Relaxed structures: K2NaAlAs2

In K2NaAlAs2, a fraction x of the As atoms was replaced by P. Every composition used one cell of 12 atoms with 4 of these sites, and the atoms and the lattice relaxed.

K2NaAlP2 (Ibam), relaxed in PBE:
{"group": "Ibam", "cell": {"a": 6.66, "b": 14.698, "c": 6.316}, "sites": [["Al", "4a", 0, 0, 0.25], ["K", "8j", 0.2435, 0.3237, 0], ["Na", "4b", 0, 0.5, 0.25], ["P", "8j", 0.1974, 0.0913, 0]]}
